Relaxed structures: CCl3F3Si

In CCl3F3Si, every Cl atom was replaced by Br or I. Each began in the structure of CCl3F3Si, and the atoms and the lattice relaxed within its symmetry.

CBr3F3Si (C2/m), relaxed in rVV10 (our DFT code):
{"group": "C2/m", "cell": {"a": 11.946, "b": 9.5, "c": 6.444, "beta": 92.86}, "sites": [["Br", "4i", 0.1688, 0, 0.3298], ["Br", "8j", 0.123, 0.1932, 0.8091], ["C", "4i", 0.1472, 0.5, 0.2586], ["F", "4i", 0.1249, 0.5, 0.0467], ["F", "8j", 0.0956, 0.3841, 0.3354], ["Si", "4i", 0.1919, 0, 0.6724]]}

CBr3F3Si (C2/m), relaxed in r2SCAN+D3(BJ) (our DFT code):
{"group": "C2/m", "cell": {"a": 12.066, "b": 9.761, "c": 6.478, "beta": 97.01}, "sites": [["Br", "4i", 0.1784, 0, 0.3331], ["Br", "8j", 0.1228, 0.1853, 0.7917], ["C", "4i", 0.1483, 0.5, 0.2296], ["F", "4i", 0.1294, 0.5, 0.0193], ["F", "8j", 0.0967, 0.3888, 0.2958], ["Si", "4i", 0.1936, 0, 0.6721]]}

CI3F3Si (C2/m), relaxed in r2SCAN+D3(BJ) (our DFT code):
{"group": "C2/m", "cell": {"a": 12.627, "b": 10.614, "c": 7.13, "beta": 101.09}, "sites": [["C", "4i", 0.154, 0.5, 0.1863], ["F", "4i", 0.1415, 0.5, 0.9935], ["F", "8j", 0.1014, 0.3978, 0.2336], ["I", "4i", 0.1952, 0, 0.3497], ["I", "8j", 0.1148, 0.1887, 0.7913], ["Si", "4i", 0.1945, 0, 0.6881]]}

CBr3F3Si (C2/m), held on the lattice of CCl3F3Si, relaxed in HSE06+D3 (VASP):
{"group": "C2/m", "cell": {"a": 11.869, "b": 9.364, "c": 6.334, "beta": 92.45}, "sites": [["Br", "4i", 0.17, 0, 0.33], ["Br", "8j", 0.1235, 0.1922, 0.8072], ["C", "4i", 0.1472, 0.5, 0.2607], ["F", "4i", 0.1249, 0.5, 0.0492], ["F", "8j", 0.0962, 0.3842, 0.3387], ["Si", "4i", 0.1924, 0, 0.6715]]}

CBr3F3Si (C2/m), held on the lattice of CCl3F3Si, relaxed in rVV10 (our DFT code):
{"group": "C2/m", "cell": {"a": 11.649, "b": 9.135, "c": 6.072, "beta": 92.85}, "sites": [["Br", "4i", 0.1642, 0, 0.3078], ["Br", "8j", 0.1211, 0.2013, 0.8105], ["C", "4i", 0.1457, 0.5, 0.2622], ["F", "4i", 0.1208, 0.5, 0.0378], ["F", "8j", 0.0933, 0.3796, 0.345], ["Si", "4i", 0.1898, 0, 0.6683]]}

CBr3F3Si (C2/m), held on the lattice of CCl3F3Si, relaxed in r2SCAN+D3(BJ) (our DFT code):
{"group": "C2/m", "cell": {"a": 11.685, "b": 9.245, "c": 6.134, "beta": 93.28}, "sites": [["Br", "4i", 0.1683, 0, 0.3165], ["Br", "8j", 0.1217, 0.196, 0.8069], ["C", "4i", 0.1466, 0.5, 0.2563], ["F", "4i", 0.1235, 0.5, 0.0374], ["F", "8j", 0.0948, 0.3828, 0.3356], ["Si", "4i", 0.1908, 0, 0.6699]]}
